Relaxed structures: WNb2Mo3Co7

In WNb2Mo3Co7, every W atom was replaced by Al or Ti. Each began in the structure of WNb2Mo3Co7, and the atoms and the lattice relaxed within its symmetry.

WNb2Mo3Co7 (R3m), spin-polarized, relaxed in PBE (doubtful):
{"group": "R3m", "cell": {"a": 4.789, "c": 25.622}, "sites": [["Co", "3a", 0, 0, 0.9999], ["Co", "9b", 0.0017, 0.5008, 0.4088], ["Co", "9b", 0.1677, 0.3354, 0.9245], ["Mo", "3a", 0, 0, 0.3474], ["Mo", "3a", 0, 0, 0.4503], ["Mo", "3a", 0, 0, 0.5496], ["Nb", "3a", 0, 0, 0.1657], ["Nb", "3a", 0, 0, 0.8341], ["W", "3a", 0, 0, 0.6531]]}

AlNb2Mo3Co7 (R3m), spin-polarized, relaxed in PBE (doubtful):
{"group": "R3m", "cell": {"a": 4.798, "c": 25.444}, "sites": [["Al", "3a", 0, 0, 0.6561], ["Co", "3a", 0, 0, 0.9985], ["Co", "9b", 0.002, 0.501, 0.4085], ["Co", "9b", 0.1675, 0.335, 0.9242], ["Mo", "3a", 0, 0, 0.348], ["Mo", "3a", 0, 0, 0.4517], ["Mo", "3a", 0, 0, 0.5504], ["Nb", "3a", 0, 0, 0.1634], ["Nb", "3a", 0, 0, 0.8336]]}

TiNb2Mo3Co7 (R3m), spin-polarized, relaxed in PBE (doubtful):
{"group": "R3m", "cell": {"a": 4.805, "c": 25.52}, "sites": [["Co", "3a", 0, 0, 0.9996], ["Co", "9b", 0.0006, 0.5003, 0.4089], ["Co", "9b", 0.1672, 0.3344, 0.9244], ["Mo", "3a", 0, 0, 0.3468], ["Mo", "3a", 0, 0, 0.4512], ["Mo", "3a", 0, 0, 0.5496], ["Nb", "3a", 0, 0, 0.165], ["Nb", "3a", 0, 0, 0.8338], ["Ti", "3a", 0, 0, 0.6542]]}

TiNb2Mo3Co7 (R3m), spin-polarized, relaxed in r2SCAN (doubtful):
{"group": "R3m", "cell": {"a": 4.817, "c": 25.772}, "sites": [["Co", "3a", 0, 0, 0], ["Co", "9b", 0.0037, 0.5019, 0.4077], ["Co", "9b", 0.1688, 0.3375, 0.9252], ["Mo", "3a", 0, 0, 0.4542], ["Mo", "3a", 0, 0, 0.5489], ["Mo", "3a", 0, 0, 0.6511], ["Nb", "3a", 0, 0, 0.1664], ["Nb", "3a", 0, 0, 0.8322], ["Ti", "3a", 0, 0, 0.3485]]}
